Relaxed structures: PdHg

The outermost plane of Hg on both faces of a (110) film of PdHg was replaced by Fe, Zn or In. The film has 10 atoms in its cell. They relaxed, at the in-plane lattice that an earlier step gave it.

A (110) film of PdHg, about 11 Å thick, relaxed in LDA (VASP):
10
Lattice="3.6997 0 0 0 4.2241 0 0 0 21.4655" pbc="T T F"
Hg 0 2.112 6.329
Pd 1.85 0 6.655
Hg 0 0 8.632
Pd 1.85 2.112 8.591
Pd 1.85 0 10.733
Hg 0 2.112 10.733
Hg 0 0 12.833
Pd 1.85 2.112 12.875
Pd 1.85 0 14.811
Hg 0 2.112 15.136

A (110) film of PdHg, about 11 Å thick, with Fe for the outermost Hg, spin-polarized, relaxed in LDA (VASP):
10
Lattice="3.6997 0 0 0 4.2241 0 0 0 21.7421" pbc="T T F"
Pd 1.85 0 6.814
Fe 0 2.112 6.873
Pd 1.85 2.112 8.641
Hg 0 0 8.767
Pd 1.85 0 10.871
Hg 0 2.112 10.871
Hg 0 0 12.976
Pd 1.85 2.112 13.101
Pd 1.85 0 14.928
Fe 0 2.112 14.869

A (110) film of PdHg, about 11 Å thick, with Zn for the outermost Hg, relaxed in LDA (VASP):
10
Lattice="3.6997 0 0 0 4.2241 0 0 0 21.7421" pbc="T T F"
Pd 1.85 0 6.828
Zn 0 2.112 6.83
Pd 1.85 2.112 8.67
Hg 0 0 8.784
Pd 1.85 0 10.871
Hg 0 2.112 10.871
Hg 0 0 12.958
Pd 1.85 2.112 13.072
Pd 1.85 0 14.914
Zn 0 2.112 14.912

A (110) film of PdHg, about 11 Å thick, with In for the outermost Hg, relaxed in LDA (VASP):
10
Lattice="3.6997 0 0 0 4.2241 0 0 0 21.7421" pbc="T T F"
In 0 2.112 6.48
Pd 1.85 0 6.733
Pd 1.85 2.112 8.69
Hg 0 0 8.768
Pd 1.85 0 10.871
Hg 0 2.112 10.871
Hg 0 0 12.974
Pd 1.85 2.112 13.052
Pd 1.85 0 15.01
In 0 2.112 15.262
